Relaxed structures: Pd5Ag4

In Pd5Ag4, a fraction x of the Pd atoms was replaced by Pt. Every composition used one cell of 9 atoms with 5 of these sites, and the atoms and the lattice relaxed.

Pd5Ag4 (I4/mmm), relaxed in SG4 (VASP):
{"group": "I4/mmm", "cell": {"a": 8.407, "c": 3.915}, "sites": [["Ag", "8i", 0, 0.3301, 0], ["Pd", "2a", 0, 0, 0], ["Pd", "8h", 0.1657, 0.1657, 0.5]]}

Pd5Ag4 (I4/mmm), relaxed in HSE06 (our DFT code):
{"group": "I4/mmm", "cell": {"a": 8.54, "c": 3.957}, "sites": [["Ag", "8i", 0, 0.3291, 0], ["Pd", "2a", 0, 0, 0], ["Pd", "8h", 0.1659, 0.1659, 0.5]]}

Pd5Ag4 (I4/mmm), relaxed in HISS (our DFT code):
{"group": "I4/mmm", "cell": {"a": 8.55, "c": 3.953}, "sites": [["Ag", "8i", 0, 0.329, 0], ["Pd", "2a", 0, 0, 0], ["Pd", "8h", 0.1661, 0.1661, 0.5]]}

Pd4PtAg4 (I4/mmm), relaxed in SG4 (VASP):
{"group": "I4/mmm", "cell": {"a": 8.447, "c": 3.883}, "sites": [["Ag", "8i", 0, 0.3307, 0], ["Pd", "8h", 0.165, 0.165, 0.5], ["Pt", "2a", 0, 0, 0]]}

Pd2Pt3Ag4 (Fmm2), relaxed in PBEsol (our DFT code):
{"group": "Fmm2", "cell": {"a": 3.937, "b": 11.836, "c": 11.972}, "sites": [["Ag", "8c", 0, 0.1645, 0.8344], ["Ag", "8c", 0, 0.1654, 0.1665], ["Pd", "4a", 0, 0, 0.0006], ["Pd", "4a", 0, 0, 0.3335], ["Pt", "4a", 0, 0, 0.6638], ["Pt", "8c", 0, 0.1668, 0.5002]]}

Pd2Pt3Ag4 (Fmm2), relaxed in SG4 (VASP):
{"group": "Fmm2", "cell": {"a": 3.935, "b": 11.824, "c": 11.962}, "sites": [["Ag", "8c", 0, 0.1645, 0.8344], ["Ag", "8c", 0, 0.1654, 0.1664], ["Pd", "4a", 0, 0, 0.0006], ["Pd", "4a", 0, 0, 0.3336], ["Pt", "4a", 0, 0, 0.6637], ["Pt", "8c", 0, 0.1667, 0.5002]]}

Pd2Pt3Ag4 (Fmm2), relaxed in HSE06 (our DFT code):
{"group": "Fmm2", "cell": {"a": 3.96, "b": 11.941, "c": 12.178}, "sites": [["Ag", "8c", 0, 0.1641, 0.8349], ["Ag", "8c", 0, 0.165, 0.1661], ["Pd", "4a", 0, 0, 0.0009], ["Pd", "4a", 0, 0, 0.3329], ["Pt", "4a", 0, 0, 0.6635], ["Pt", "8c", 0, 0.1673, 0.5004]]}

Pd2Pt3Ag4 (Fmm2), relaxed in HISS (our DFT code):
{"group": "Fmm2", "cell": {"a": 3.949, "b": 11.911, "c": 12.216}, "sites": [["Ag", "8c", 0, 0.164, 0.8349], ["Ag", "8c", 0, 0.165, 0.1661], ["Pd", "4a", 0, 0, 0.001], ["Pd", "4a", 0, 0, 0.3326], ["Pt", "4a", 0, 0, 0.6634], ["Pt", "8c", 0, 0.1678, 0.5005]]}

PdPt4Ag4 (I4/mmm), relaxed in PBEsol (our DFT code):
{"group": "I4/mmm", "cell": {"a": 8.416, "c": 3.948}, "sites": [["Ag", "8i", 0, 0.3314, 0], ["Pd", "2a", 0, 0, 0], ["Pt", "8h", 0.166, 0.166, 0.5]]}

PdPt4Ag4 (I4/mmm), relaxed in SG4 (VASP):
{"group": "I4/mmm", "cell": {"a": 8.406, "c": 3.946}, "sites": [["Ag", "8i", 0, 0.3314, 0], ["Pd", "2a", 0, 0, 0], ["Pt", "8h", 0.166, 0.166, 0.5]]}

Pt5Ag4 (I4/mmm), relaxed in SG4 (VASP):
{"group": "I4/mmm", "cell": {"a": 8.461, "c": 3.904}, "sites": [["Ag", "8i", 0, 0.3321, 0], ["Pt", "2a", 0, 0, 0], ["Pt", "8h", 0.1657, 0.1657, 0.5]]}

Pt5Ag4 (I4/mmm), relaxed in HSE06 (our DFT code):
{"group": "I4/mmm", "cell": {"a": 8.588, "c": 3.901}, "sites": [["Ag", "8i", 0, 0.3314, 0], ["Pt", "2a", 0, 0, 0], ["Pt", "8h", 0.1659, 0.1659, 0.5]]}

Pt5Ag4 (I4/mmm), relaxed in HISS (our DFT code):
{"group": "I4/mmm", "cell": {"a": 8.584, "c": 3.888}, "sites": [["Ag", "8i", 0, 0.3314, 0], ["Pt", "2a", 0, 0, 0], ["Pt", "8h", 0.166, 0.166, 0.5]]}
